Relaxed structures: LaAgGa6

One point defect at a time was put into LaAgGa6: Ag vacancy; La vacancy. The perfect cell has 32 atoms. Its lattice was held, and the atoms relaxed.

LaAgGa6 (P4/mmm), relaxed in PBEsol:
{"group": "P4/mmm", "cell": {"a": 4.502, "c": 7.629}, "sites": [["Ag", "1b", 0, 0, 0.5], ["Ga", "2h", 0.5, 0.5, 0.1581], ["Ga", "4i", 0, 0.5, 0.3233], ["La", "1a", 0, 0, 0]]}

A neutral Ag vacancy in LaAgGa6 (P4/mmm), 32-atom cell, relaxed in r2SCAN:
{"group": "I4/mmm", "cell": {"a": 9.09, "c": 15.308}, "sites": [["Ag", "2b", 0, 0, 0.5], ["Ag", "4c", 0, 0.5, 0], ["Ga", "16m", 0.2491, 0.2491, 0.1695], ["Ga", "16n", 0, 0.2279, 0.0827], ["Ga", "16n", 0, 0.2528, 0.4127], ["La", "4d", 0, 0.5, 0.25], ["La", "4e", 0, 0, 0.2544]]}

A neutral Ag vacancy in LaAgGa6 (P4/mmm), 32-atom cell, relaxed in PBEsol:
{"group": "I4/mmm", "cell": {"a": 9.003, "c": 15.258}, "sites": [["Ag", "2b", 0, 0, 0.5], ["Ag", "4c", 0, 0.5, 0], ["Ga", "16m", 0.2489, 0.2489, 0.1701], ["Ga", "16n", 0, 0.2283, 0.083], ["Ga", "16n", 0, 0.2529, 0.4122], ["La", "4d", 0, 0.5, 0.25], ["La", "4e", 0, 0, 0.2544]]}

A neutral La vacancy in LaAgGa6 (P4/mmm), 32-atom cell, relaxed in r2SCAN:
{"group": "I4/mmm", "cell": {"a": 9.09, "c": 15.308}, "sites": [["Ag", "4d", 0, 0.5, 0.25], ["Ag", "4e", 0, 0, 0.2516], ["Ga", "16m", 0.2485, 0.2485, 0.0793], ["Ga", "16n", 0, 0.2458, 0.161], ["Ga", "16n", 0, 0.2499, 0.3379], ["La", "2b", 0, 0, 0.5], ["La", "4c", 0, 0.5, 0]]}

A neutral La vacancy in LaAgGa6 (P4/mmm), 32-atom cell, relaxed in PBEsol:
{"group": "I4/mmm", "cell": {"a": 9.003, "c": 15.258}, "sites": [["Ag", "4d", 0, 0.5, 0.25], ["Ag", "4e", 0, 0, 0.252], ["Ga", "16m", 0.2489, 0.2489, 0.0788], ["Ga", "16n", 0, 0.2462, 0.1607], ["Ga", "16n", 0, 0.2504, 0.3385], ["La", "2b", 0, 0, 0.5], ["La", "4c", 0, 0.5, 0]]}
